Relaxed structures: In3GaSe4

In In3GaSe4, every Se atom was replaced by S or Te. Each began in the structure of In3GaSe4, and the atoms and the lattice relaxed within its symmetry.

In3GaS4 (Cm), held on the lattice of In3GaSe4, relaxed in PBE+D3(BJ) (VASP):
{"group": "Cm", "cell": {"a": 16.621, "b": 3.965, "c": 6.886, "beta": 97.91}, "sites": [["Ga", "2a", 0.0012, 0.5, 0.495], ["In", "2a", 0.0005, 0, 0.0045], ["In", "2a", 0.3301, 0.5, 0.9444], ["In", "2a", 0.3388, 0, 0.4443], ["S", "2a", 0.0591, 0, 0.6699], ["S", "2a", 0.0671, 0.5, 0.2074], ["S", "2a", 0.2625, 0, 0.0918], ["S", "2a", 0.2675, 0.5, 0.5849]]}
